Relaxed structures: TiMoN2

One point defect at a time was put into TiMoN2: Ti vacancy; Mo-on-Ti antisite; Ti-on-Mo antisite. The perfect cell has 36 atoms. Its lattice was held, and the atoms relaxed.

A neutral Ti vacancy in TiMoN2 (P-6m2), 36-atom cell, relaxed in PBE (VASP):
{"group": "R3m", "cell": {"a": 8.605, "c": 16.746}, "sites": [["Mo", "3a", 0, 0, 0.2773], ["Mo", "3a", 0, 0, 0.6162], ["Mo", "3a", 0, 0, 0.9403], ["Mo", "18c", 0.0011, 0.3335, 0.9444], ["N", "9b", 0.1014, 0.5507, 0.3566], ["N", "9b", 0.1018, 0.5509, 0.5324], ["N", "9b", 0.1101, 0.5551, 0.8616], ["N", "9b", 0.1102, 0.5551, 0.0272], ["N", "9b", 0.1108, 0.5554, 0.6928], ["N", "9b", 0.111, 0.5555, 0.196], ["Ti", "3a", 0, 0, 0.1101], ["Ti", "3a", 0, 0, 0.4458], ["Ti", "18c", 0.001, 0.3384, 0.4444]]}

A neutral Mo-on-Ti antisite in TiMoN2 (P-6m2), 36-atom cell, relaxed in PBE (VASP):
{"group": "R3m", "cell": {"a": 8.605, "c": 16.746}, "sites": [["Mo", "3a", 0, 0, 0.2775], ["Mo", "3a", 0, 0, 0.6104], ["Mo", "3a", 0, 0, 0.7777], ["Mo", "3a", 0, 0, 0.9454], ["Mo", "18c", 0, 0.3333, 0.6111], ["N", "9b", 0.1093, 0.5546, 0.3605], ["N", "9b", 0.1095, 0.5548, 0.5284], ["N", "9b", 0.1099, 0.555, 0.862], ["N", "9b", 0.1104, 0.2208, 0.5294], ["N", "9b", 0.1109, 0.2217, 0.3595], ["N", "9b", 0.1109, 0.5555, 0.6934], ["Ti", "3a", 0, 0, 0.1112], ["Ti", "3a", 0, 0, 0.4443], ["Ti", "18c", 0.0002, 0.333, 0.7778]]}

A neutral Ti-on-Mo antisite in TiMoN2 (P-6m2), 36-atom cell, relaxed in PBE (VASP):
{"group": "R3m", "cell": {"a": 8.605, "c": 16.746}, "sites": [["Mo", "3a", 0, 0, 0.2777], ["Mo", "3a", 0, 0, 0.6113], ["Mo", "18c", 0.0001, 0.3331, 0.9444], ["N", "9b", 0.1106, 0.2213, 0.3592], ["N", "9b", 0.1107, 0.2214, 0.1964], ["N", "9b", 0.1109, 0.5554, 0.3589], ["N", "9b", 0.1109, 0.5555, 0.5296], ["N", "9b", 0.111, 0.5555, 0.6925], ["N", "9b", 0.111, 0.5555, 0.1967], ["Ti", "3a", 0, 0, 0.1098], ["Ti", "3a", 0, 0, 0.4447], ["Ti", "3a", 0, 0, 0.7789], ["Ti", "3a", 0, 0, 0.9444], ["Ti", "18c", 0.0001, 0.3324, 0.1111]]}
